Relaxed structures: ScCuSe2

In ScCuSe2, one Se atom in 16 (next to 2 Cu and 3 Sc) was replaced by Sb, Te or I. All runs used one cell of 32 atoms, in which the atoms and the lattice relaxed.

Sb substituting for Se (next to 2 Cu and 3 Sc) in ScCuSe2 (P2/m), 1 in 16, relaxed in PBEsol:
32
Lattice="-6.1752 0 -6.6661 6.4038 0 -6.7034 6.2895 -7.7071 -0.0186" pbc="T T T"
Se 1.78 -1.933 -12.304
Se 4.93 -3.83 -11.245
Se -1.367 0 -11.243
Cu 2.496 -3.855 -11.094
Sc 6.41 -5.774 -10.078
Sc 0.12 -1.933 -10.059
Cu 4.106 -3.842 -8.995
Cu -2.165 0 -8.978
Cu 4.292 0 -8.96
Se 1.683 -3.806 -8.845
Sb 1.814 0 -8.693
Se 4.831 -5.766 -7.804
Se 4.896 -1.951 -7.778
Se -1.459 -1.941 -7.786
Sc 6.415 -3.861 -6.697
Sc 0.125 -3.846 -6.679
Sc -6.153 0 -6.67
Sc 0.012 0 -6.635
Se 1.665 -5.774 -5.62
Se 7.94 -5.776 -5.616
Se 1.651 -1.931 -5.597
Se 4.816 -3.878 -4.561
Se -1.477 0 -4.511
Cu 2.381 -3.853 -4.409
Cu -3.938 0 -4.387
Cu 2.386 0 -4.419
Sc 6.363 -5.772 -3.363
Sc 0.074 -1.935 -3.345
Cu 3.992 -3.865 -2.31
Se 1.569 -3.902 -2.16
Se 1.581 0 -2.164
Se 4.782 -5.756 -1.094

Te substituting for Se (next to 2 Cu and 3 Sc) in ScCuSe2 (P2/m), 1 in 16, relaxed in PBEsol:
32
Lattice="-6.1607 0 -6.6595 6.4051 0 -6.712 6.2829 -7.7452 -0.0263" pbc="T T T"
Se 1.769 -1.955 -12.302
Se 4.937 -3.834 -11.251
Se -1.334 0 -11.222
Cu 2.507 -3.872 -11.096
Sc 6.412 -5.766 -10.086
Sc 0.129 -1.979 -10.06
Cu 4.112 -3.867 -8.994
Cu -2.152 0 -8.964
Cu 4.329 0 -8.954
Se 1.683 -3.865 -8.847
Te 1.8 0 -8.781
Se 4.848 -5.803 -7.809
Se 4.889 -1.966 -7.775
Se -1.435 -1.942 -7.783
Sc 0.128 -3.859 -6.684
Sc 6.411 -3.887 -6.711
Sc -6.15 0 -6.656
Sc 0.04 0 -6.621
Se 1.647 -5.79 -5.617
Se 7.931 -5.813 -5.611
Se 1.648 -1.933 -5.585
Se 4.814 -3.911 -4.565
Cu -3.874 0 -4.495
Se -1.456 0 -4.51
Cu 2.385 -3.873 -4.41
Cu 2.398 0 -4.409
Sc 6.358 -5.801 -3.358
Sc 0.075 -1.944 -3.332
Cu 3.99 -3.878 -2.309
Se 1.561 -3.881 -2.161
Se 1.574 0 -2.156
Se 4.767 -5.779 -1.089

I substituting for Se (next to 2 Cu and 3 Sc) in ScCuSe2 (P2/m), 1 in 16, relaxed in PBEsol:
32
Lattice="-6.2006 0 -6.6371 6.395 0 -6.6418 6.2978 -7.7272 -0.0024" pbc="T T T"
Se 1.691 -1.872 -12.111
Se 4.868 -3.814 -11.133
Cu 2.437 -3.828 -10.996
Se -1.418 0 -11.02
Sc 6.318 -5.682 -9.957
Sc 0.02 -2.045 -9.955
Cu 4.074 -3.869 -8.88
I 1.777 0 -8.805
Se 1.647 -3.871 -8.738
Cu -2.261 0 -8.728
Se 4.846 -5.77 -7.654
Se -1.452 -1.957 -7.651
Se 4.806 -1.975 -7.626
Sc 0.137 -3.888 -6.584
Sc 6.435 -3.84 -6.587
Sc 6.309 0 -6.565
Sc 0.05 0 -6.468
Cu -3.264 0 -6.196
Se 1.594 -5.855 -5.472
Se 7.947 -5.802 -5.509
Se 1.649 -1.925 -5.507
Se 4.77 -3.913 -4.494
Se -1.541 0 -4.455
Cu 2.34 -3.899 -4.356
Cu 2.365 0 -4.296
Sc 6.333 -5.782 -3.277
Sc 0.035 -1.945 -3.274
Cu 3.976 -3.858 -2.24
Cu -1.978 0 -2.173
Se 1.55 -3.856 -2.098
Se 1.521 0 -2.057
Se 4.709 -5.752 -0.987
